Relaxed structures: BaS2

In BaS2, every Ba atom was replaced by Ca or Sr. Each began in the structure of BaS2, and the atoms and the lattice relaxed within its symmetry.

BaS2 (Immm), relaxed in PBEsol (VASP):
{"group": "Immm", "cell": {"a": 5.207, "b": 5.611, "c": 5.959}, "sites": [["Ba", "2a", 0, 0, 0], ["S", "4f", 0.2024, 0, 0.5]]}

BaS2 (Immm), relaxed in PBEsol+D3(BJ) (Quantum ESPRESSO):
{"group": "Immm", "cell": {"a": 5.103, "b": 5.585, "c": 5.909}, "sites": [["Ba", "2a", 0, 0, 0], ["S", "4f", 0.2066, 0, 0.5]]}

CaS2 (Immm), unstable to distortion according to a learned potential, relaxed in PBEsol+D3(BJ) (Quantum ESPRESSO):
{"group": "Immm", "cell": {"a": 4.901, "b": 4.996, "c": 5.292}, "sites": [["Ca", "2a", 0, 0, 0], ["S", "4f", 0.2151, 0, 0.5]]}

SrS2 (Immm), relaxed in PBEsol+D3(BJ) (Quantum ESPRESSO):
{"group": "Immm", "cell": {"a": 5.005, "b": 5.262, "c": 5.576}, "sites": [["S", "4f", 0.2109, 0, 0.5], ["Sr", "2a", 0, 0, 0]]}

CaS2 (Immm), held on the lattice of BaS2, relaxed in PBEsol (VASP):
{"group": "Immm", "cell": {"a": 5.207, "b": 5.611, "c": 5.959}, "sites": [["Ca", "2a", 0, 0, 0], ["S", "4f", 0.2051, 0, 0.5]]}

CaS2 (Immm), held on the lattice of BaS2, relaxed in PBEsol+D3(BJ) (Quantum ESPRESSO):
{"group": "Immm", "cell": {"a": 5.103, "b": 5.585, "c": 5.91}, "sites": [["Ca", "2a", 0, 0, 0], ["S", "4f", 0.2093, 0, 0.5]]}
